Relaxed structures: In3O4

In In3O4, one In atom in 12 (4-fold site) was replaced by Si, Zn or Sn. All runs used one cell of 28 atoms, in which the atoms and the lattice relaxed.

In3O4 (I41/amd), relaxed in r2SCAN (VASP):
{"group": "I4_1/amd", "origin": 2, "cell": {"a": 6.566, "c": 9.277}, "sites": [["In", "4b", 0, 0.25, 0.375], ["In", "8c", 0, 0, 0], ["O", "16h", 0, 0.0234, 0.7616]]}

In3O4 (I41/amd), relaxed in PBEsol (VASP):
{"group": "I4_1/amd", "origin": 2, "cell": {"a": 6.555, "c": 9.266}, "sites": [["In", "4b", 0, 0.25, 0.375], ["In", "8c", 0, 0, 0], ["O", "16h", 0, 0.0229, 0.7614]]}

In3O4 (I41/amd), relaxed in LDA (SIESTA):
{"group": "I4_1/amd", "origin": 2, "cell": {"a": 6.531, "c": 9.233}, "sites": [["In", "4b", 0, 0.25, 0.375], ["In", "8c", 0, 0, 0], ["O", "16h", 0, 0.0238, 0.7618]]}

Si substituting for In (4-fold site) in In3O4 (I41/amd), 1 in 12, relaxed in r2SCAN (VASP):
{"group": "P-4m2", "cell": {"a": 6.513, "c": 9.424}, "sites": [["In", "1b", 0.5, 0.5, 0], ["In", "2g", 0, 0.5, 0.7527], ["In", "4j", 0, 0.2456, 0.1306], ["In", "4k", 0.2452, 0.5, 0.3868], ["O", "4j", 0, 0.2112, 0.3957], ["O", "4j", 0, 0.2283, 0.8905], ["O", "4k", 0.2044, 0.5, 0.17], ["O", "4k", 0.2712, 0.5, 0.6116], ["Si", "1d", 0, 0, 0.5]]}

Si substituting for In (4-fold site) in In3O4 (I41/amd), 1 in 12, relaxed in PBEsol (VASP):
{"group": "P-4m2", "cell": {"a": 6.508, "c": 9.373}, "sites": [["In", "1b", 0.5, 0.5, 0], ["In", "2g", 0, 0.5, 0.7523], ["In", "4j", 0, 0.2454, 0.1308], ["In", "4k", 0.2447, 0.5, 0.3862], ["O", "4j", 0, 0.2118, 0.3942], ["O", "4j", 0, 0.2289, 0.8899], ["O", "4k", 0.2067, 0.5, 0.1667], ["O", "4k", 0.2712, 0.5, 0.6126], ["Si", "1d", 0, 0, 0.5]]}

Si substituting for In (4-fold site) in In3O4 (I41/amd), 1 in 12, relaxed in LDA (SIESTA):
{"group": "P-4m2", "cell": {"a": 6.474, "c": 9.322}, "sites": [["In", "1b", 0.5, 0.5, 0], ["In", "2g", 0, 0.5, 0.7522], ["In", "4j", 0, 0.2453, 0.1312], ["In", "4k", 0.2435, 0.5, 0.386], ["O", "4j", 0, 0.2118, 0.3929], ["O", "4j", 0, 0.2287, 0.8909], ["O", "4k", 0.2081, 0.5, 0.1649], ["O", "4k", 0.2727, 0.5, 0.613], ["Si", "1d", 0, 0, 0.5]]}

Zn substituting for In (4-fold site) in In3O4 (I41/amd), 1 in 12, relaxed in r2SCAN (VASP):
{"group": "P-4m2", "cell": {"a": 6.504, "c": 9.205}, "sites": [["In", "1b", 0.5, 0.5, 0], ["In", "2g", 0, 0.5, 0.7505], ["In", "4j", 0, 0.2477, 0.1304], ["In", "4k", 0.2449, 0.5, 0.3789], ["O", "4j", 0, 0.2292, 0.8876], ["O", "4j", 0, 0.2617, 0.3715], ["O", "4k", 0.2248, 0.5, 0.1404], ["O", "4k", 0.2723, 0.5, 0.6161], ["Zn", "1d", 0, 0, 0.5]]}

Zn substituting for In (4-fold site) in In3O4 (I41/amd), 1 in 12, relaxed in PBEsol (VASP):
{"group": "P-4m2", "cell": {"a": 6.495, "c": 9.189}, "sites": [["In", "1b", 0.5, 0.5, 0], ["In", "2g", 0, 0.5, 0.7504], ["In", "4j", 0, 0.2476, 0.1303], ["In", "4k", 0.2449, 0.5, 0.3789], ["O", "4j", 0, 0.2297, 0.8876], ["O", "4j", 0, 0.2614, 0.3714], ["O", "4k", 0.2259, 0.5, 0.1394], ["O", "4k", 0.2723, 0.5, 0.6165], ["Zn", "1d", 0, 0, 0.5]]}

Zn substituting for In (4-fold site) in In3O4 (I41/amd), 1 in 12, relaxed in LDA (SIESTA):
{"group": "P-4m2", "cell": {"a": 6.465, "c": 9.149}, "sites": [["In", "1b", 0.5, 0.5, 0], ["In", "2g", 0, 0.5, 0.7502], ["In", "4j", 0, 0.2473, 0.1309], ["In", "4k", 0.2442, 0.5, 0.3793], ["O", "4j", 0, 0.2294, 0.8882], ["O", "4j", 0, 0.2599, 0.3726], ["O", "4k", 0.2242, 0.5, 0.141], ["O", "4k", 0.2734, 0.5, 0.6164], ["Zn", "1d", 0, 0, 0.5]]}

Sn substituting for In (4-fold site) in In3O4 (I41/amd), 1 in 12, relaxed in r2SCAN (VASP):
{"group": "P-4m2", "cell": {"a": 6.584, "c": 9.349}, "sites": [["In", "1b", 0.5, 0.5, 0], ["In", "2g", 0, 0.5, 0.7501], ["In", "4j", 0, 0.2512, 0.1216], ["In", "4k", 0.2521, 0.5, 0.3725], ["O", "4j", 0, 0.2251, 0.8872], ["O", "4j", 0, 0.2863, 0.3513], ["O", "4k", 0.2327, 0.5, 0.1305], ["O", "4k", 0.2731, 0.5, 0.6119], ["Sn", "1d", 0, 0, 0.5]]}

Sn substituting for In (4-fold site) in In3O4 (I41/amd), 1 in 12, relaxed in PBEsol (VASP):
{"group": "P-4m2", "cell": {"a": 6.571, "c": 9.327}, "sites": [["In", "1b", 0.5, 0.5, 0], ["In", "2g", 0, 0.5, 0.7503], ["In", "4j", 0, 0.2513, 0.1218], ["In", "4k", 0.252, 0.5, 0.3727], ["O", "4j", 0, 0.2258, 0.8867], ["O", "4j", 0, 0.2851, 0.3524], ["O", "4k", 0.2324, 0.5, 0.131], ["O", "4k", 0.272, 0.5, 0.6124], ["Sn", "1d", 0, 0, 0.5]]}

Sn substituting for In (4-fold site) in In3O4 (I41/amd), 1 in 12, relaxed in LDA (SIESTA):
{"group": "P-4m2", "cell": {"a": 6.548, "c": 9.299}, "sites": [["In", "1b", 0.5, 0.5, 0], ["In", "2g", 0, 0.5, 0.7503], ["In", "4j", 0, 0.2514, 0.1217], ["In", "4k", 0.2521, 0.5, 0.3726], ["O", "4j", 0, 0.2249, 0.887], ["O", "4j", 0, 0.2857, 0.352], ["O", "4k", 0.2318, 0.5, 0.1315], ["O", "4k", 0.2727, 0.5, 0.6117], ["Sn", "1d", 0, 0, 0.5]]}
